Fe2Pd (Cmmm)

This crystal was built from Fe2Co (Cmmm) by replacing Co by Pd.

The geometry is from PBEsol (our DFT code, 420 eV cutoff) under symmetry constraints. Values from the hybrid HSE06 (our DFT code) and the machine-learned potential MACE-MPA-0 follow a separate relaxation.

Computing times, on virtual CPUs of a shared AMD EPYC server
Method | k-points | One run
PBEsol (our DFT code) | 9×9×13 | 1.7 min on 1 CPU
r2SCAN (our DFT code) | 9×9×13 | 74 s on 1 CPU
HISS (our DFT code) | 7×7×11 | 42 s on 12 CPUs
HSE06 (our DFT code) | 7×7×11 | 48 s on 12 CPUs
MACE-MPA-0 | n/a | under 1 s on 1 CPU
PBEsol+DMFT (w2dynamics) | 10×10×10 | not given
One run is the wall time to compute the 6-atom cell from scratch, at fixed geometry with those k-points, plus any analysis of its bands, orbitals and charges, which differs between methods. DMFT's k-points and times are for primitive cells, which can have fewer atoms, and one run covers its bands and all the iterations of its loop.

The cell's proportions changed by 43% as it relaxed. HSE06 tends to make a metal's bands too wide and its moments too large, so a GGA is often nearer to measurement. The density of states is a broadened average over interpolated bands, and can be 20% or more from the value at the Fermi level itself. Bulk Fe2Pd was computed with parallel spins. At its relaxed geometry under PBEsol, the lower of two antiparallel starts ends about 35 meV per magnetic atom higher, and no other order was tried.

Property | PBEsol | HSE06 | MACE-MPA-0
Formation energy (eV/atom) | 0.070 | −0.235 | 0.026
Spin moment per atom (μB) | 1.92 | 2.23 | n/a
Volume per atom (Å³) | 12.64 | 13.99 | 13.33
Bulk modulus (GPa) | 192 | n/a | 152
Density of states at E_F (states/eV per atom) | 0.98 | 0.43 | n/a

It has no band gap in PBEsol, and the states at the Fermi level are mainly Fe d. It has none in HISS or HSE06 either. LDA in the program VASP disagrees on the density of states at E_F, giving 1.56 states/eV per atom. Dynamical mean-field theory (PBEsol+DMFT in w2dynamics; U = 6.6 eV and J = 0.82 eV on Fe d; U = 5.1 eV and J = 0.7 eV on Pd d) describes the paramagnet at 600 K. Such results depend on U and J. The paramagnet is a bad metal, in which d electrons of Fe scatter too strongly to form quasiparticles, so it has no mass enhancement. It has unscreened d moments of up to 2.4 μB.

At 0 K, PBEsol finds no imaginary vibration at the zone centre, though the hybrid HISS in our DFT code finds it unstable, with imaginary vibration at the zone centre (down to 428i cm⁻¹). In PBEsol it is unstable against its elements.

The crystal is orthorhombic (Cmmm). Its primitive cell in extended XYZ format, in Å:
6
Lattice="4.7574 3.511 0 -5.9126 -0.04 0 0 0 3.6871" pbc="T T T"
Fe 0 0 0
Fe -0.578 1.736 1.844
Fe 1.179 2.32 0
Fe -2.334 1.151 0
Pd 3.007 2.928 1.844
Pd -4.162 0.543 1.844